Relaxed structures: ZnSe

Biaxial strain was applied to ZnSe in the (001) plane. Positive strain is tensile. The atoms and the rest of the lattice relaxed, so that the only stress is the imposed one.

ZnSe (F-43m), -1.5% biaxial strain in the (001) plane, relaxed in PBE (VASP):
{"group": "I-4m2", "cell": {"a": 3.996, "c": 5.834}, "sites": [["Se", "2d", 0, 0.5, 0.75], ["Zn", "2a", 0, 0, 0]]}

ZnSe (F-43m), -3% biaxial strain in the (001) plane, relaxed in PBE (VASP):
{"group": "I-4m2", "cell": {"a": 3.935, "c": 5.931}, "sites": [["Se", "2d", 0, 0.5, 0.75], ["Zn", "2a", 0, 0, 0]]}

ZnSe (F-43m), -4.5% biaxial strain in the (001) plane, relaxed in PBE (VASP):
{"group": "I-4m2", "cell": {"a": 3.874, "c": 6.024}, "sites": [["Se", "2d", 0, 0.5, 0.75], ["Zn", "2a", 0, 0, 0]]}

ZnSe (F-43m), -4.5% biaxial strain in the (001) plane, other dimensions held, relaxed in PBE (VASP):
{"group": "I-4m2", "cell": {"a": 3.874, "c": 5.737}, "sites": [["Se", "2d", 0, 0.5, 0.75], ["Zn", "2a", 0, 0, 0]]}
